Relaxed structures: W2Mo3

The outermost plane of Mo on both faces of a (100) film of W2Mo3 was replaced by Co or Nb. The film has 10 atoms in its cell. They relaxed, at the in-plane lattice that an earlier step gave it.

A (100) film of W2Mo3, about 13 Å thick ({211} on the underlying cubic axes), relaxed in PBEsol (GPAW):
10
Lattice="4.4422 0 0 0 2.7176 0 0 0 24.5567" pbc="T T F"
Mo 0 2.661 6.688
W 2.221 0.896 7.778
Mo 0 1.858 9.07
W 2.221 0.024 10.343
Mo 0 0.93 11.658
Mo 2.221 1.8 12.899
W 0 2.706 14.214
Mo 2.221 0.872 15.487
W 0 1.834 16.779
Mo 2.221 0.069 17.868

A (100) film of W2Mo3, about 13 Å thick ({211} on the underlying cubic axes), with Co for the outermost Mo, relaxed in PBEsol (GPAW):
10
Lattice="4.4422 0 0 0 2.7176 0 0 0 24.1924" pbc="T T F"
Co 0 0.08 6.823
W 2.221 1.042 7.569
Mo 0 1.802 8.919
W 2.221 0.016 10.142
Mo 0 0.917 11.477
Mo 2.221 1.813 12.715
W 0 2.714 14.05
Mo 2.221 0.928 15.274
W 0 1.687 16.624
Co 2.221 2.65 17.37

A (100) film of W2Mo3, about 13 Å thick ({211} on the underlying cubic axes), with Nb for the outermost Mo, relaxed in PBEsol (GPAW):
10
Lattice="4.4422 0 0 0 2.7176 0 0 0 24.1924" pbc="T T F"
Nb 0 2.601 6.407
W 2.221 0.919 7.626
Mo 0 1.823 8.882
W 2.221 0.015 10.183
Mo 0 0.925 11.465
Mo 2.221 1.805 12.727
W 0 2.715 14.009
Mo 2.221 0.906 15.31
W 0 1.811 16.567
Nb 2.221 0.128 17.785
